W2S3Te (Pm)

This crystal was derived from W2S3Se (Pm) by replacing Se by Te.

How was it computed?
The geometry is from r2SCAN+D3(BJ) (our DFT code, 500 eV cutoff) under symmetry constraints. Single-point runs followed with the hybrid HISS+SOC (our DFT code). Values from the hybrid HSE06+D3(BJ) (our DFT code) and rVV10 (our DFT code) follow a separate relaxation.

Computing times, on virtual CPUs of a shared AMD EPYC server
Method | k-points | One run
r2SCAN+D3(BJ) (our DFT code) | 7×11×5 | 89 s on 1 CPU
r2SCAN+D3(BJ) (VASP) | 7×11×5 | not given
rVV10 (our DFT code) | 7×11×5 | 62 s on 1 CPU
r2SCAN+rVV10 (VASP) | 7×11×5 | not given
HISS+SOC (our DFT code) | 4×6×3 | 3.8 min on 4 CPUs
HSE06+D3(BJ) (our DFT code) | 7×10×5 | 86 s on 4 CPUs
One run is the wall time to compute the 6-atom cell from scratch, at fixed geometry with those k-points, plus any analysis of its bands, orbitals and charges, which differs between methods.

The formation energy's elemental references include the S8 molecule. HSE06+D3(BJ) (our DFT code): In tests on layered crystals, this functional made a layer's own lattice about 1% too small, and put the layers about 3% too close. HISS is a doubly range-separated hybrid on PBE, with exact exchange only at middle range.

Where are the atoms?
The crystal is monoclinic (Pm). Its primitive cell in POSCAR format:
W2S3Te
1.0
-5.5946 0 -0.3467
0 3.2574 0
2.2147 0 -6.4643
S Te W
3 1 2
Direct
0.5891 0 0.7663
0.0854 0.5 0.7571
0.2371 0.5 0.2248
0.7579 0 0.2863
0.0012 0 0.9925
0.4901 0.5 0.9926

What is known of its stability?
At 0 K, r2SCAN+D3(BJ) finds no imaginary vibration at the zone centre.

What does the calculation predict?
Property | r2SCAN+D3(BJ) | HSE06+D3(BJ) | rVV10 | HISS+SOC
Band gap (eV) | 1.01 | 1.20 | 0.84 | 1.30
Formation energy (eV/atom) | −0.740 | −0.765 | −0.640 | n/a
Volume per atom (Å³) | 20.05 | 18.53 | 20.78 | n/a
Bulk modulus (GPa) | n/a | 72 | 52 | n/a
Harmonic-mean electron mass (m_e) | 0.551 | n/a | n/a | n/a
Harmonic-mean hole mass (m_e) | 0.84 | n/a | 0.88 | n/a
Shear modulus (GPa) | n/a | 52 | 32 | n/a
Highest TO phonon at Γ (cm⁻¹) | 418 | 440 | 391 | n/a

In r2SCAN+D3(BJ) the gap is indirect; the valence edge is mainly W d and S p; the conduction edge is mainly W d.